Crystal record: Mn2OF5 (Pc)

The starting structure is that of V2OF5 (Pc), with V replaced by Mn.

VASP relaxed the atoms and the lattice in PBE+U, with PBE PAW potentials (O, F, Mn_pv), a 520 eV cutoff, Gaussian smearing of 0.05 eV, U = 3.9 eV on Mn d and 4×5×3 k-points along the computed cell's own vectors. r2SCAN was run once at that geometry, with no U, from the same starting spins. The spins are collinear and spin–orbit coupling is left out, so no moment has an orbital part. An atom's moment is the part within a sphere round it, so the atoms' moments needn't add up to the cell's. In a test, such moments on V to Ni lay typically 0.2 to 0.4 μB from measured ordered moments. In a test, a search of spin orders like the one below ended with antiparallel spins for three in four known antiferromagnets, and with parallel ones for seven in eight ferromagnets.

Computing times, on virtual CPUs of a shared Intel Xeon server
Method | k-points | Work | Runs | Total CPU time
PBE+U (VASP) | 4×5×3 | 1 cell of 16 atoms, relaxed | 11 | 3.2 h
r2SCAN (VASP) | 4×5×3 | 1 cell of 16 atoms, fixed geometry | 1 | 58 min
A total includes any relaxation, mostly from another method's geometry, and further runs for band edges, spin states, other properties or references, whose cells and meshes can differ.

A machine-learned potential finds that the relaxed structure, once disturbed, distorts and gains about 8 meV per atom or more. In a metal, r2SCAN tends to overstate moments. The PBE+U formation energy is against the pure elements, each relaxed by the same method but with no U on Mn. It includes the fitted corrections of Wang et al. (2021) that the Materials Project uses: −0.687 eV for each O, −0.462 eV for each F and −1.668 eV for each Mn. In a test on known compounds, such values lay typically 0.05 eV per atom from measured enthalpies, and over 0.18 in one case of ten. It doesn't show whether the crystal is stable against other compounds.

The crystal is monoclinic (Pc). Its 16-atom cell in extended XYZ format, in Å:
16
Lattice="5.2828 0 0.0052 0 5.0938 0 -0.4529 0 7.5444" pbc="T T T"
O 4.26 3.495 0.413
O 4.033 1.599 4.185
F 4.909 4.583 5.65
F 3.443 4.143 3.359
F 1.588 4.114 0.38
F 0.853 3.58 3.438
F 2.308 3.059 5.657
F 2.535 2.035 1.885
F 0.626 1.514 7.21
F 3.217 0.951 7.131
F 1.361 0.979 4.152
F 5.135 0.511 1.878
Mn 2.479 2.497 3.764
Mn 2.253 2.597 7.536
Mn 4.989 0.075 3.771
Mn 4.762 5.019 7.543

Spin moments in μB, in the same order of atoms:
PBE+U: −0.37 −0.37 −0.03 −0.02 −0.03 −0.01 −0.02 −0.02 −0.01 −0.02 −0.03 −0.03 3.72 3.72 3.68 3.68
r2SCAN: −0.19 −0.19 0.01 0.02 0.02 0.03 0.01 0.01 0.03 0.02 0.02 0.01 3.50 3.50 3.46 3.46

Net spin moment of the 16-atom cell: PBE+U gives 14.00 μB, r2SCAN gives 14.00 μB
Formation energy: PBE+U gives −2.439 eV/atom
Volume: PBE+U gives 12.69 Å³ per atom

In PBE+U the state given has antiparallel spins that don't cancel, and no gap or one of under 0.1 eV. Its spins started with sizes of 5 μB on Mn. The crystal was first relaxed from a start with parallel spins, and two other patterns of signs were then tried at that geometry. The first state is the one given. The nearest other had antiparallel spins that cancel, and lay 96 meV per atom of Mn above it. An order that wasn't tried may lie lower. The relaxation kept the symmetry of the atoms and their starting spins. Any distortions of under 0.02 Å were then averaged out.